Relaxed structures: LaTaGe

The outermost plane of La on both faces of a (100) film of LaTaGe was replaced by Sc, Y or Ce. The film has 12 atoms in its cell. They relaxed, at the in-plane lattice that an earlier step gave it.

A (100) film of LaTaGe, about 8 Å thick (on the ordered crystal's own axes), relaxed in PBEsol:
12
Lattice="4.0333 0 0 0 8.3177 0 0 0 19.0503" pbc="T T F"
La 2.017 2.556 6.361
Ge 2.017 6.673 6.445
Ta 0 8.315 6.786
La 0 5.324 8.277
Ta 2.017 0.073 8.636
Ge 0 2.016 8.608
Ge 2.017 6.301 10.442
Ta 0 8.245 10.414
La 2.017 2.994 10.774
Ta 2.017 0.003 12.264
Ge 0 1.644 12.606
La 0 5.761 12.689

A (100) film of LaTaGe, about 8 Å thick (on the ordered crystal's own axes), with Sc for the outermost La, relaxed in PBEsol:
12
Lattice="4.0333 0 0 0 8.3177 0 0 0 19.3296" pbc="T T F"
Ge 2.017 6.766 6.553
Ta 0 0.09 6.922
Sc 2.017 2.401 6.882
La 0 5.337 8.335
Ta 2.017 0.092 8.771
Ge 0 2.053 8.802
Ge 2.017 6.265 10.527
Ta 0 8.226 10.558
La 2.017 2.981 10.994
Sc 0 5.917 12.448
Ta 2.017 8.227 12.408
Ge 0 1.552 12.777

A (100) film of LaTaGe, about 8 Å thick (on the ordered crystal's own axes), with Y for the outermost La, relaxed in PBEsol:
12
Lattice="4.0333 0 0 0 8.3177 0 0 0 19.3296" pbc="T T F"
Y 2.017 2.456 6.645
Ge 2.017 6.663 6.574
Ta 0 8.306 6.922
La 0 5.331 8.406
Ge 0 2.015 8.749
Ta 2.017 0.069 8.771
Ge 2.017 6.303 10.58
Ta 0 8.249 10.559
La 2.017 2.987 10.924
Ta 2.017 0.011 12.408
Y 0 5.862 12.685
Ge 0 1.654 12.756

A (100) film of LaTaGe, about 8 Å thick (on the ordered crystal's own axes), with Ce for the outermost La, spin-polarized, relaxed in PBEsol:
12
Lattice="4.0333 0 0 0 8.3177 0 0 0 19.3296" pbc="T T F"
Ce 2.017 2.546 6.62
Ge 2.017 6.743 6.561
Ta 0 0.071 6.921
La 0 5.318 8.37
Ta 2.017 0.093 8.775
Ge 0 2.04 8.786
Ge 2.017 6.277 10.543
Ta 0 8.224 10.554
La 2.017 3 10.959
Ta 2.017 8.246 12.408
Ce 0 5.771 12.71
Ge 0 1.575 12.769
